Crystal record: LaAu3GaAl (P2/m)

The starting structure is that of LaAg3Al2 (Cmmm), with half of the Al replaced by Ga and Ag replaced by Au in one ordered arrangement.

How was it computed?
PBE: plane-wave DFT (Quantum ESPRESSO), gave the structure
PET-OMat-S: machine-learned potential, relaxed for itself

Computing times, on virtual CPUs of a shared server
Method | k-points | One run
PBE (Quantum ESPRESSO) | 8×9×8 | 5 min on 16 CPUs
r2SCAN (VASP) | 8×9×8 | not given
PET-OMat-S | n/a | under 1 s on 1 CPU
One run is the wall time to compute the 6-atom cell from scratch, at fixed geometry with those k-points, plus any analysis of its bands, orbitals and charges, which differs between methods.

The density of states is a broadened average over interpolated bands, and can be 20% or more from the value at the Fermi level itself.

What does the calculation predict?
Property | PBE | PET-OMat-S
Formation energy (eV/atom) | −0.622 | −0.634
Volume per atom (Å³) | 20.37 | 20.26
Bulk modulus (GPa) | n/a | 97
Density of states at E_F (states/eV per atom) | 0.45 | n/a

It has no band gap in PBE, and the states at the Fermi level are mainly Au d, La d and Au p.

What is known of its stability?
At 0 K, PET-OMat-S finds a vibration that is very soft or unstable.

Where are the atoms?
The crystal is monoclinic, P2/m (No. 10), with a = 5.474 Å, b = 4.511 Å, c = 5.588 Å, β = 117.7°. Its sites are Al 1h (1/2, 1/2, 1/2); Ga 1f (0, 1/2, 1/2); La 1a (0, 0, 0); Au 2m (0.327, 0, 0.641), 1e (1/2, 1/2, 0).